Crystal record: Pb4MnAs3O13 (R3m)

The starting structure is that of Pb4AlSb3O13 (R3m), with Al replaced by Mn, and Sb replaced by As.

VASP relaxed the atoms and the lattice in PBE+U, with PBE PAW potentials (O, Mn_pv, As, Pb_d), a 520 eV cutoff, Gaussian smearing of 0.05 eV, U = 3.9 eV on Mn d and 4×4×4 k-points along the computed cell's own vectors. r2SCAN was run once at that geometry, with no U, from the same starting spins. The spins are collinear and spin–orbit coupling is left out, so no moment has an orbital part. An atom's moment is the part within a sphere round it, so the atoms' moments needn't add up to the cell's. In a test, such moments on V to Ni lay typically 0.2 to 0.4 μB from measured ordered moments.

Computing times, on virtual CPUs of a shared Intel Xeon server
Method | k-points | Work | Runs | Total CPU time
PBE+U (VASP) | 4×4×4 | 1 cell of 21 atoms, relaxed | 3 | 64 min
r2SCAN (VASP) | 4×4×4 | 1 cell of 21 atoms, fixed geometry | 1 | 31 min
A total includes any relaxation, mostly from another method's geometry, and further runs for band edges, spin states, other properties or references, whose cells and meshes can differ.

In a metal, r2SCAN tends to overstate moments. The PBE+U formation energy is against the pure elements, each relaxed by the same method but with no U on Mn. It includes the fitted corrections of Wang et al. (2021) that the Materials Project uses: −0.687 eV for each O and −1.668 eV for each Mn. In a test on known compounds, such values lay typically 0.05 eV per atom from measured enthalpies, and over 0.18 in one case of ten. It doesn't show whether the crystal is stable against other compounds.

Net spin moment of the 21-atom cell: PBE+U gives 4.00 μB, r2SCAN gives 4.00 μB
Formation energy: PBE+U gives −1.631 eV/atom
Volume: PBE+U gives 12.90 Å³ per atom

In PBE+U the state given has parallel spins, and no gap or one of under 0.1 eV. Its spins started with sizes of 5 μB on Mn. The crystal was relaxed from a start with parallel spins. No other order was tried, so the true one is left open. The relaxation kept the symmetry of the atoms and their starting spins. Any distortions of under 0.02 Å were then averaged out.

The crystal is trigonal, R3m (No. 160, hexagonal axes), with a = 7.264 Å, c = 17.792 Å. These and the sites are of the conventional cell, and the computed one has 21 atoms.

Element | Site | Position | Spin moment in PBE+U (μB) | Spin moment in r2SCAN (μB)
O | 9b | 0.1961, 0.3922, 0.2324 | −0.04 | −0.01
O | 9b | 0.4075, 0.2038, 0.0214 | 0.00 | 0.01
O | 9b | 0.0641, 0.5321, 0.1005 | −0.04 | −0.01
O | 9b | 0.2557, 0.1279, 0.3132 | 0.00 | 0.01
O | 3a | 0, 0, 0.1236 | −0.01 | 0.00
Mn | 3a | 0, 0, 0.4995 | 4.07 | 3.79
As | 9b | 0.0018, 0.5009, 0.0001 | 0.02 | 0.02
Pb | 3a | 0, 0, 0.9948 | 0.00 | 0.00
Pb | 9b | 0.3435, 0.1717, 0.1680 | 0.00 | 0.00